Relaxed structures: BaIn4Bi2

In BaIn4Bi2, every Bi atom was replaced by P or As. Each began in the structure of BaIn4Bi2, and the atoms and the lattice relaxed within its symmetry.

BaIn4Bi2 (C2/m), relaxed in PBEsol (VASP):
{"group": "C2/m", "cell": {"a": 11.443, "b": 4.567, "c": 8.254, "beta": 103.11}, "sites": [["Ba", "2a", 0, 0, 0], ["Bi", "4i", 0.2375, 0.5, 0.2067], ["In", "4i", 0.0582, 0.5, 0.6956], ["In", "4i", 0.1374, 0, 0.4256]]}

BaIn4P2 (C2/m), unstable to distortion according to a learned potential, relaxed in PBEsol (VASP):
{"group": "C2/m", "cell": {"a": 11.505, "b": 3.851, "c": 9.038, "beta": 115.84}, "sites": [["Ba", "2a", 0, 0, 0], ["In", "4i", 0.1009, 0, 0.4268], ["In", "4i", 0.1505, 0.5, 0.7727], ["P", "4i", 0.1961, 0.5, 0.2843]]}

BaIn4As2 (C2/m), unstable to distortion according to a learned potential, relaxed in PBEsol (VASP):
{"group": "C2/m", "cell": {"a": 11.633, "b": 4.01, "c": 8.983, "beta": 113.72}, "sites": [["As", "4i", 0.1971, 0.5, 0.2755], ["Ba", "2a", 0, 0, 0], ["In", "4i", 0.1013, 0, 0.4295], ["In", "4i", 0.1376, 0.5, 0.7632]]}
